Relaxed structures: NbMo4

In NbMo4, one Nb atom in 5 was replaced by Zr, Hf or Ta. All runs used one cell of 25 atoms, in which the atoms and the lattice relaxed.

Zr substituting for Nb in NbMo4 (I4/m), 1 in 5, relaxed in r2SCAN:
{"group": "I4/m", "cell": {"a": 7.129, "c": 15.897}, "sites": [["Mo", "8h", 0.1, 0.6973, 0], ["Mo", "16i", 0.0993, 0.6968, 0.1998], ["Mo", "16i", 0.1021, 0.6939, 0.3989], ["Nb", "4e", 0, 0, 0.0999], ["Nb", "4e", 0, 0, 0.2995], ["Zr", "2b", 0, 0, 0.5]]}

Zr substituting for Nb in NbMo4 (I4/m), 1 in 5, relaxed in PBEsol:
{"group": "I4/m", "cell": {"a": 7.075, "c": 15.79}, "sites": [["Mo", "8h", 0.0996, 0.6977, 0], ["Mo", "16i", 0.0992, 0.6972, 0.1998], ["Mo", "16i", 0.1016, 0.6945, 0.399], ["Nb", "4e", 0, 0, 0.0999], ["Nb", "4e", 0, 0, 0.2995], ["Zr", "2b", 0, 0, 0.5]]}

Zr substituting for Nb in NbMo4 (I4/m), 1 in 5, relaxed in r2SCAN+rVV10:
{"group": "I4/m", "cell": {"a": 7.112, "c": 15.862}, "sites": [["Mo", "8h", 0.1, 0.6974, 0], ["Mo", "16i", 0.0993, 0.6968, 0.1998], ["Mo", "16i", 0.102, 0.694, 0.3989], ["Nb", "4e", 0, 0, 0.0999], ["Nb", "4e", 0, 0, 0.2995], ["Zr", "2b", 0, 0, 0.5]]}

Hf substituting for Nb in NbMo4 (I4/m), 1 in 5, relaxed in r2SCAN:
{"group": "I4/m", "cell": {"a": 7.125, "c": 15.89}, "sites": [["Hf", "2b", 0, 0, 0.5], ["Mo", "8h", 0.1012, 0.697, 0], ["Mo", "16i", 0.0994, 0.6968, 0.1998], ["Mo", "16i", 0.102, 0.694, 0.399], ["Nb", "4e", 0, 0, 0.0999], ["Nb", "4e", 0, 0, 0.3]]}

Hf substituting for Nb in NbMo4 (I4/m), 1 in 5, relaxed in PBEsol:
{"group": "I4/m", "cell": {"a": 7.072, "c": 15.783}, "sites": [["Hf", "2b", 0, 0, 0.5], ["Mo", "8h", 0.1007, 0.6975, 0], ["Mo", "16i", 0.0993, 0.6972, 0.1998], ["Mo", "16i", 0.1016, 0.6946, 0.399], ["Nb", "4e", 0, 0, 0.0999], ["Nb", "4e", 0, 0, 0.3]]}

Hf substituting for Nb in NbMo4 (I4/m), 1 in 5, relaxed in r2SCAN+rVV10:
{"group": "I4/m", "cell": {"a": 7.107, "c": 15.854}, "sites": [["Hf", "2b", 0, 0, 0.5], ["Mo", "8h", 0.1012, 0.6971, 0], ["Mo", "16i", 0.0994, 0.6969, 0.1998], ["Mo", "16i", 0.1019, 0.6942, 0.399], ["Nb", "4e", 0, 0, 0.0999], ["Nb", "4e", 0, 0, 0.3001]]}

Ta substituting for Nb in NbMo4 (I4/m), 1 in 5, relaxed in r2SCAN:
{"group": "I4/m", "cell": {"a": 7.111, "c": 15.868}, "sites": [["Mo", "8h", 0.101, 0.6968, 0], ["Mo", "16i", 0.1002, 0.697, 0.2], ["Mo", "16i", 0.1003, 0.6967, 0.3999], ["Nb", "4e", 0, 0, 0.1], ["Nb", "4e", 0, 0, 0.3004], ["Ta", "2b", 0, 0, 0.5]]}

Ta substituting for Nb in NbMo4 (I4/m), 1 in 5, relaxed in PBEsol:
{"group": "I4/m", "cell": {"a": 7.059, "c": 15.761}, "sites": [["Mo", "8h", 0.1007, 0.6973, 0], ["Mo", "16i", 0.1, 0.6974, 0.2], ["Mo", "16i", 0.1001, 0.697, 0.3999], ["Nb", "4e", 0, 0, 0.1], ["Nb", "4e", 0, 0, 0.3003], ["Ta", "2b", 0, 0, 0.5]]}

Ta substituting for Nb in NbMo4 (I4/m), 1 in 5, relaxed in r2SCAN+rVV10:
{"group": "I4/m", "cell": {"a": 7.093, "c": 15.833}, "sites": [["Mo", "8h", 0.101, 0.6969, 0], ["Mo", "16i", 0.1002, 0.697, 0.2], ["Mo", "16i", 0.1003, 0.6967, 0.3999], ["Nb", "4e", 0, 0, 0.1], ["Nb", "4e", 0, 0, 0.3004], ["Ta", "2b", 0, 0, 0.5]]}
